B7PSb6 (I-4m2)

This crystal was derived from Al7PSb6 (I-4m2; itself made from AlSb by substitution) by replacing Al by B.

How was it computed?
r2SCAN: meta-GGA DFT (our DFT code), gave the structure
HSE06: hybrid DFT (our DFT code), at the r2SCAN geometry
PBEsol: plane-wave DFT (our DFT code), relaxed for itself

Computing times, on virtual CPUs of a shared AMD EPYC server
Method | k-points | One run
r2SCAN (our DFT code) | 6×6×6 | 72 s on 1 CPU
r2SCAN (VASP) | 6×6×6 | not given
PBEsol (our DFT code) | 6×6×6 | 39 s on 1 CPU
OFR2 (VASP) | 6×6×6 | not given
r2SCAN+SOC (our DFT code) | 6×6×6 | 81 s on 2 CPUs
HSE06 (our DFT code) | 4×4×4 | 1.7 min on 2 CPUs
M06-2X (VASP) | 4×4×4 | not given
One run is the wall time to compute the 14-atom cell from scratch, at fixed geometry with those k-points, plus any analysis of its bands, orbitals and charges, which differs between methods. Semilocal runs correct the energies, forces and stresses of HSE06 (our DFT code) for a coarse k-mesh, and a single run's time leaves them out.

Spin-orbit coupling is left out of the properties listed below, though the crystal holds Sb. The formation energy's elemental references include orthorhombic P. The HSE06 k-mesh is coarse, which can put its gap about 0.1 eV off.

Where are the atoms?
The crystal is tetragonal, I-4m2 (No. 119), with a = 3.640 Å, c = 36.106 Å. Its sites are B 4e (0, 0, 0.4266), 2a (0, 0, 0), 4e (0, 0, 0.1469), 4e (0, 0, 0.2792); P 2d (1/2, 0, 1/4); Sb 4f (0, 1/2, 0.0367), 4f (1/2, 0, 0.1102), 4f (0, 1/2, 0.1835).

What is known of its stability?
At 0 K, PBEsol finds no imaginary vibration at the zone centre. In r2SCAN it is unstable against its elements.

What does the calculation predict?
Band gap (eV): r2SCAN gives 0.15, HSE06 gives 0.67, PBEsol gives 0.00
Formation energy (eV/atom): r2SCAN gives 0.267, PBEsol gives 0.311
Volume per atom (Å³): r2SCAN gives 17.08, PBEsol gives 16.81
Bulk modulus (GPa): PBEsol gives 112

The r2SCAN gap is so narrow that the bands may be crossed or inverted. M06-2X typically makes a semiconductor's gap 2.3 eV too wide. The hybrid M06-2X in the program VASP disagrees on the band gap, giving 2.75 eV.